Relaxed structures: CdSn3O4

In CdSn3O4, every Cd atom was replaced by Mg, Cu or Zn. Each began in the structure of CdSn3O4, and the atoms and the lattice relaxed within its symmetry.

CdSn3O4 (P4mm), unstable to distortion according to a learned potential, relaxed in PBE+D3(BJ) (VASP):
{"group": "P4mm", "cell": {"a": 3.916, "c": 9.197}, "sites": [["Cd", "1b", 0.5, 0.5, 0.8887], ["O", "2c", 0, 0.5, 0.0002], ["O", "2c", 0, 0.5, 0.5041], ["Sn", "1a", 0, 0, 0.1116], ["Sn", "1a", 0, 0, 0.6202], ["Sn", "1b", 0.5, 0.5, 0.371]]}

MgSn3O4 (P4mm), unstable to distortion according to a learned potential, relaxed in PBE+D3(BJ) (VASP):
{"group": "P4mm", "cell": {"a": 3.87, "c": 9.218}, "sites": [["Mg", "1b", 0.5, 0.5, 0.9399], ["O", "2c", 0, 0.5, 0.4965], ["O", "2c", 0, 0.5, 0.9876], ["Sn", "1a", 0, 0, 0.1067], ["Sn", "1a", 0, 0, 0.6184], ["Sn", "1b", 0.5, 0.5, 0.3669]]}

ZnSn3O4 (P4mm), unstable to distortion according to a learned potential, relaxed in PBE+D3(BJ) (VASP):
{"group": "P4mm", "cell": {"a": 3.871, "c": 9.181}, "sites": [["O", "2c", 0, 0.5, 0.5004], ["O", "2c", 0, 0.5, 0.9851], ["Sn", "1a", 0, 0, 0.1064], ["Sn", "1a", 0, 0, 0.6242], ["Sn", "1b", 0.5, 0.5, 0.3717], ["Zn", "1b", 0.5, 0.5, 0.9268]]}

MgSn3O4 (P4mm), held on the lattice of CdSn3O4, relaxed in PBE+D3(BJ) (VASP):
{"group": "P4mm", "cell": {"a": 3.916, "c": 9.196}, "sites": [["Mg", "1b", 0.5, 0.5, 0.9439], ["O", "2c", 0, 0.5, 0.4956], ["O", "2c", 0, 0.5, 0.9874], ["Sn", "1a", 0, 0, 0.1055], ["Sn", "1a", 0, 0, 0.6168], ["Sn", "1b", 0.5, 0.5, 0.3679]]}
